Computed properties of Ca2Mg3Zn (P63/mmc)

The starting structure is a calculated one from the Alexandria database (agm003212455).

We optimised the atoms and lattice with plane-wave r2SCAN in our DFT code, keeping the symmetry. We then ran the hybrid HSE06 (our DFT code) on the result. For comparison we relaxed it with PBEsol (our DFT code) and the machine-learned potential MACE-MPA-0.

Computing times, on virtual CPUs of a shared AMD EPYC server
Method | k-points | One run
r2SCAN (our DFT code) | 6×6×3 | 35 s on 1 CPU
r2SCAN (VASP) | 6×6×3 | not given
PBEsol (our DFT code) | 6×6×3 | 19 s on 1 CPU
r2SCAN (our DFT code, second run) | 6×6×3 | 32 s on 1 CPU
OFR2 (VASP) | 6×6×3 | not given
HSE06 (our DFT code) | 6×6×3 | 40 s on 6 CPUs
MACE-MPA-0 | n/a | under 1 s on 1 CPU
One run is the wall time to compute the 12-atom cell from scratch, at fixed geometry with those k-points, plus any analysis of its bands, orbitals and charges, which differs between methods.

HSE06 tends to make a metal's bands too wide and its moments too large, so a GGA is often nearer to measurement. The density of states is a broadened average over interpolated bands, and can be 20% or more from the value at the Fermi level itself.

data_Ca2Mg3Zn
_symmetry_space_group_name_H-M 'P63/mmc'
_symmetry_Int_Tables_number 194
_cell_length_a 6.15
_cell_length_b 6.15
_cell_length_c 9.411
_cell_angle_alpha 90
_cell_angle_beta 90
_cell_angle_gamma 120
loop_
_atom_site_label
_atom_site_fract_x
_atom_site_fract_y
_atom_site_fract_z
Mg1 0.327 0.1635 0.25
Ca1 0.3333 0.6667 0.0588
Zn1 0 0 0

At 0 K, PBEsol finds no imaginary vibration at the zone centre.

Property | Method and value
Formation energy (eV/atom) | r2SCAN gives −0.155, PBEsol gives −0.147, MACE-MPA-0 gives −0.153
Volume per atom (Å³) | r2SCAN gives 25.69, PBEsol gives 25.06, MACE-MPA-0 gives 26.09
Bulk modulus (GPa) | PBEsol gives 35, MACE-MPA-0 gives 32
Density of states within 0.4 eV of E_F (states/eV per atom) | r2SCAN gives 0.55, HSE06 gives 0.49, PBEsol gives 0.60
Shear modulus (GPa) | PBEsol gives 22, MACE-MPA-0 gives 18
Debye temperature from elasticity (K) | PBEsol gives 344, MACE-MPA-0 gives 314
Highest phonon at Γ (cm⁻¹) | PBEsol gives 295, MACE-MPA-0 gives 261

It has no band gap in r2SCAN. It has none in HSE06 either.